La3NbO7 (Cmmm)

The starting structure is that of La3TaO7 (Cmmm), with Ta replaced by Nb.

How was it computed?
The geometry is from PBE (Quantum ESPRESSO, 40 Ry cutoff) under symmetry constraints. Single-point runs followed with the hybrid HSE06@PBE (GPAW) and LAK (VASP). Values from the machine-learned potential SevenNet-0 follow a separate relaxation.

Computing times, on virtual CPUs of a shared server
Method | k-points | One run
PBE (Quantum ESPRESSO) | 4×4×7 | 3.5 min on 4 CPUs
LAK (VASP) | 4×4×7 | not given
HSE06@PBE (GPAW) | 2×2×4 | not given
SevenNet-0 | n/a | under 1 s on 1 CPU
One run is the wall time to compute the 11-atom cell from scratch, at fixed geometry with those k-points, plus any analysis of its bands, orbitals and charges, which differs between methods.

A machine-learned potential finds that this structure, once disturbed, distorts and gains at least 22 meV per atom.

Where are the atoms?
The crystal is orthorhombic (Cmmm). Its primitive cell in extended XYZ format, in Å:
11
Lattice="3.8703 -5.5847 0 3.8703 5.5847 0 0 0 3.9692" pbc="T T T"
O 3.87 0 1.985
O 2.391 -1.378 0
O 5.349 -1.378 0
O 5.349 1.378 0
O 2.391 1.378 0
O 3.87 4.127 1.985
O 3.87 -4.127 1.985
Nb 3.87 0 0
La 0 0 0
La 1.935 -2.792 1.985
La 1.935 2.792 1.985

Nb has 6 O at 1.98 to 2.02 Å.

What is known of its stability?
At 0 K, SevenNet-0 finds it unstable, with imaginary vibration at the zone centre (down to 73i cm⁻¹).

What does the calculation predict?
Band gap (eV): PBE gives 2.90, HSE06@PBE gives 4.72, LAK gives 3.40
Formation energy (eV/atom): PBE gives −3.284, SevenNet-0 gives −3.301
Volume per atom (Å³): PBE gives 15.60, SevenNet-0 gives 15.68
Bulk modulus (GPa): SevenNet-0 gives 134

In PBE the gap is indirect; the valence edge is mainly O p; the conduction edge is mainly Nb d. WC in the program GPAW has no result, as it didn't converge within the allowed steps.